Relaxed structures: Sn2Si3CGe4

In Sn2Si3CGe4, every Sn atom was replaced by Zr, Hf or Pb. Each began in the structure of Sn2Si3CGe4, and the atoms and the lattice relaxed within its symmetry.

Pb2Si3CGe4 (R3m), held on the lattice of Sn2Si3CGe4, relaxed in PBEsol (VASP):
{"group": "R3m", "cell": {"a": 3.907, "c": 48.872}, "sites": [["C", "3a", 0, 0, 0.4486], ["Ge", "3a", 0, 0, 0.0617], ["Ge", "3a", 0, 0, 0.2511], ["Ge", "3a", 0, 0, 0.6477], ["Ge", "3a", 0, 0, 0.8373], ["Pb", "3a", 0, 0, 0.0075], ["Pb", "3a", 0, 0, 0.1967], ["Si", "3a", 0, 0, 0.4102], ["Si", "3a", 0, 0, 0.5999], ["Si", "3a", 0, 0, 0.7893]]}
